Crystal record: Ag2CuAuGa8 (I4/mmm)

This crystal was modelled from AgCuGa4 (P4/mmm) by replacing 50% of the Cu by Au in an ordered pattern.

How was it computed?
Our DFT code relaxed the cell in r2SCAN, with our DFT code's soft PAW datasets, plane waves to 500 eV, Gaussian smearing of 0.1 eV. A copy was also relaxed with the hybrid HSE06 (our DFT code), PBEsol (our DFT code) and the machine-learned potential PET-OMAD-S.

Computing times, on virtual CPUs of a shared AMD EPYC server
Method | k-points | One run
r2SCAN (our DFT code) | 6×6×6 | 86 s on 1 CPU
PBEsol (our DFT code) | 6×6×6 | 56 s on 1 CPU
r2SCAN+rVV10 (our DFT code) | 6×6×6 | 52 s on 1 CPU
HSE12s (our DFT code) | 6×6×6 | 53 s on 12 CPUs
HSE06 (our DFT code) | 6×6×6 | 46 s on 12 CPUs
PET-OMAD-S | n/a | under 1 s on 1 CPU
One run is the wall time to compute the 12-atom cell from scratch, at fixed geometry with those k-points, plus any analysis of its bands, orbitals and charges, which differs between methods.

HSE06 tends to make a metal's bands too wide and its moments too large, so a GGA is often nearer to measurement. The density of states is a broadened average over interpolated bands, and can be 20% or more from the value at the Fermi level itself.

What does the calculation predict?
Method | Formation energy (eV/atom) | Volume per atom (Å³) | Bulk modulus (GPa) | Density of states within 0.4 eV of E_F (states/eV per atom)
r2SCAN | −0.045 | 18.29 | n/a | 0.29
HSE06 | −0.046 | 18.69 | 64 | 0.27
PBEsol | −0.084 | 18.11 | 78 | 0.31
PET-OMAD-S | −0.079 | 18.04 | 77 | n/a

It has no band gap in r2SCAN. It has none in HSE12s or HSE06 either. BEEF-vdW in the program VASP disagrees on the volume per atom, giving 20.17 Å³.

What is known of its stability?
At 0 K, r2SCAN finds no imaginary vibration at the zone centre, though PET-OMAD-S finds a vibration that is very soft or unstable.

Where are the atoms?
The crystal is tetragonal, I4/mmm (No. 139), with a = 5.956 Å, c = 12.372 Å. Its sites are Au 2a (0, 0, 0); Cu 2b (0, 0, 1/2); Ga 16m (0.261, 0.261, 0.1187); Ag 4d (0, 1/2, 1/4).